Relaxed structures: HfZr5N5

Films of HfZr5N5 with (100) faces were cut to different thicknesses. Each has the bulk's composition, and bare surfaces. Indices refer to the conventional cell of the ordered crystal (C2/m). The in-plane lattice was held at the bulk's, and all atoms relaxed.

HfZr5N5 (C2/m), relaxed in r2SCAN+SOC:
{"group": "C2/m", "cell": {"a": 10.253, "b": 4.588, "c": 6.456, "beta": 108.63}, "sites": [["Hf", "2a", 0, 0, 0], ["N", "2b", 0, 0.5, 0], ["N", "4i", 0.1619, 0, 0.3256], ["N", "4i", 0.164, 0, 0.8384], ["Zr", "2c", 0, 0, 0.5], ["Zr", "4i", 0.1702, 0.5, 0.8378], ["Zr", "4i", 0.1748, 0.5, 0.3329]]}

The (100) surface of HfZr5N5 (C2/m), 4.8 Å film, relaxed in r2SCAN:
11
Lattice="4.5886 0 0 0 6.4564 0 0 0 16.3745" pbc="T T F"
Zr 0 3.343 6.544
Zr 0 6.292 6.544
N 2.294 3.209 6.696
N 2.294 6.425 6.696
Zr 2.294 1.589 8.187
N 0 4.817 8.187
Hf 2.294 4.817 8.187
N 2.294 3.209 9.678
N 2.294 6.425 9.678
Zr 0 3.343 9.831
Zr 0 6.292 9.831

The (100) surface of HfZr5N5 (C2/m), 4.8 Å film, relaxed in PBEsol:
11
Lattice="4.5534 0 0 0 6.4146 0 0 0 16.3745" pbc="T T F"
Zr 0 3.313 6.583
Zr 0 6.259 6.582
N 2.277 3.181 6.679
N 2.277 6.391 6.679
Zr 2.277 1.579 8.187
N 0 4.786 8.187
Hf 2.277 4.786 8.187
N 2.277 3.181 9.695
N 2.277 6.391 9.695
Zr 0 3.313 9.792
Zr 0 6.259 9.792

The (100) surface of HfZr5N5 (C2/m), 4.8 Å film, relaxed in r2SCAN+SOC:
11
Lattice="4.5884 0 0 0 6.4562 0 0 0 16.3745" pbc="T T F"
Zr 0 3.343 6.543
Zr 0 6.291 6.543
N 2.294 3.21 6.698
N 2.294 6.424 6.698
Zr 2.294 1.589 8.187
N 0 4.817 8.187
Hf 2.294 4.817 8.187
N 2.294 3.21 9.677
N 2.294 6.424 9.677
Zr 0 3.343 9.831
Zr 0 6.291 9.831

The (100) surface of HfZr5N5 (C2/m), 9.6 Å film, relaxed in r2SCAN:
22
Lattice="4.5886 0 0 0 6.4564 0 0 0 21.1964" pbc="T T F"
Zr 0 3.363 6.519
Zr 0 6.276 6.522
N 2.294 3.229 6.7
N 2.294 6.395 6.708
Zr 2.294 1.585 8.052
Hf 2.294 4.815 8.114
N 0 4.833 8.182
Zr 0 3.219 9.802
N 2.294 3.223 9.779
N 2.294 6.406 9.778
Zr 0 6.381 9.851
Zr 2.294 1.615 11.346
N 0 1.589 11.418
N 0 4.772 11.417
Zr 2.294 4.776 11.395
N 2.294 3.162 13.014
Hf 0 3.18 13.082
Zr 0 6.41 13.144
N 0 1.6 14.489
N 0 4.766 14.497
Zr 2.294 1.719 14.674
Zr 2.294 4.632 14.677

The (100) surface of HfZr5N5 (C2/m), 9.6 Å film, relaxed in PBEsol:
22
Lattice="4.5534 0 0 0 6.4146 0 0 0 21.1964" pbc="T T F"
Zr 0 3.326 6.575
Zr 0 6.249 6.58
N 2.277 3.2 6.707
N 2.277 6.356 6.714
Zr 2.277 1.572 8.08
Hf 2.277 4.781 8.145
N 0 4.799 8.193
Zr 0 3.204 9.814
N 2.277 3.193 9.784
N 2.277 6.376 9.783
Zr 0 6.333 9.86
Zr 2.277 1.61 11.336
N 0 1.568 11.414
Zr 2.277 4.74 11.383
N 0 4.75 11.412
N 2.277 3.145 13.003
Hf 0 3.162 13.052
Zr 0 6.371 13.116
N 0 1.587 14.483
N 0 4.744 14.49
Zr 2.277 1.694 14.616
Zr 2.277 4.618 14.621

The (100) surface of HfZr5N5 (C2/m), 9.6 Å film, relaxed in r2SCAN+SOC:
22
Lattice="4.5884 0 0 0 6.4562 0 0 0 21.1964" pbc="T T F"
Zr 0 3.362 6.519
Zr 0 6.277 6.523
N 2.294 3.231 6.7
N 2.294 6.394 6.709
Zr 2.294 1.585 8.052
Hf 2.294 4.815 8.114
N 0 4.833 8.182
Zr 0 3.219 9.801
N 2.294 3.223 9.779
N 2.294 6.405 9.778
Zr 0 6.381 9.851
Zr 2.294 1.614 11.346
N 0 1.59 11.419
N 0 4.772 11.417
Zr 2.294 4.776 11.395
N 2.294 3.161 13.014
Hf 0 3.18 13.082
Zr 0 6.409 13.145
N 0 1.6 14.488
N 0 4.764 14.496
Zr 2.294 1.718 14.673
Zr 2.294 4.633 14.677

The (100) surface of HfZr5N5 (C2/m), 14.5 Å film, relaxed in r2SCAN:
33
Lattice="4.5886 0 0 0 6.4564 0 0 0 26.0183" pbc="T T F"
Zr 0 3.363 6.504
Zr 0 6.291 6.509
N 2.294 3.242 6.682
N 2.294 6.407 6.68
Zr 2.294 1.589 8.037
Hf 2.294 4.828 8.096
N 0 4.83 8.155
N 2.294 6.409 9.742
Zr 0 3.231 9.798
N 2.294 3.232 9.77
Zr 0 6.388 9.832
Zr 2.294 1.607 11.317
N 0 1.605 11.412
N 0 4.768 11.417
Zr 2.294 4.792 11.375
Hf 0 3.178 13.009
N 2.294 3.178 13.009
Zr 0 6.406 13.009
N 0 1.588 14.601
Zr 2.294 1.564 14.644
N 0 4.751 14.607
Zr 2.294 4.748 14.701
Zr 0 3.124 16.22
N 2.294 3.124 16.248
Zr 0 6.424 16.187
N 2.294 6.403 16.276
N 0 1.526 17.863
Hf 2.294 1.528 17.923
Zr 2.294 4.767 17.981
N 2.294 3.114 19.336
N 2.294 6.406 19.338
Zr 0 0.065 19.509
Zr 0 2.993 19.514

The (100) surface of HfZr5N5 (C2/m), 14.5 Å film, relaxed in PBEsol:
33
Lattice="4.5534 0 0 0 6.4146 0 0 0 26.0183" pbc="T T F"
Zr 0 3.326 6.576
Zr 0 6.263 6.586
N 2.277 3.21 6.706
N 2.277 6.363 6.704
Zr 2.277 1.573 8.084
Hf 2.277 4.791 8.144
N 0 4.794 8.186
Zr 0 3.213 9.828
N 2.277 3.197 9.79
N 2.277 6.377 9.768
Zr 0 6.336 9.857
Zr 2.277 1.602 11.328
N 0 1.58 11.417
N 0 4.744 11.428
Zr 2.277 4.75 11.378
Hf 0 3.157 13.009
N 2.277 3.157 13.009
Zr 0 6.365 13.009
N 0 1.571 14.59
Zr 2.277 1.564 14.64
N 0 4.735 14.601
Zr 2.277 4.713 14.691
Zr 0 3.101 16.191
N 2.277 3.118 16.228
Zr 0 6.393 16.161
N 2.277 6.352 16.25
N 0 1.521 17.833
Hf 2.277 1.523 17.874
Zr 2.277 4.741 17.934
N 2.277 3.104 19.313
N 2.277 6.366 19.315
Zr 0 0.052 19.433
Zr 0 2.989 19.442

The (100) surface of HfZr5N5 (C2/m), 14.5 Å film, relaxed in r2SCAN+SOC:
33
Lattice="4.5884 0 0 0 6.4562 0 0 0 26.0183" pbc="T T F"
Zr 0 3.362 6.505
Zr 0 6.291 6.509
N 2.294 3.242 6.684
N 2.294 6.405 6.681
Zr 2.294 1.588 8.038
Hf 2.294 4.827 8.096
N 0 4.829 8.155
N 2.294 6.408 9.742
Zr 0 3.231 9.799
N 2.294 3.232 9.77
Zr 0 6.387 9.832
Zr 2.294 1.607 11.317
N 0 1.606 11.413
N 0 4.767 11.418
Zr 2.294 4.792 11.375
Hf 0 3.178 13.009
N 2.294 3.178 13.009
Zr 0 6.406 13.009
N 0 1.589 14.601
Zr 2.294 1.563 14.644
N 0 4.75 14.606
Zr 2.294 4.749 14.702
Zr 0 3.124 16.22
N 2.294 3.124 16.248
Zr 0 6.424 16.187
N 2.294 6.403 16.277
N 0 1.527 17.863
Hf 2.294 1.529 17.923
Zr 2.294 4.767 17.981
N 2.294 3.113 19.335
N 2.294 6.407 19.337
Zr 0 0.065 19.509
Zr 0 2.994 19.513
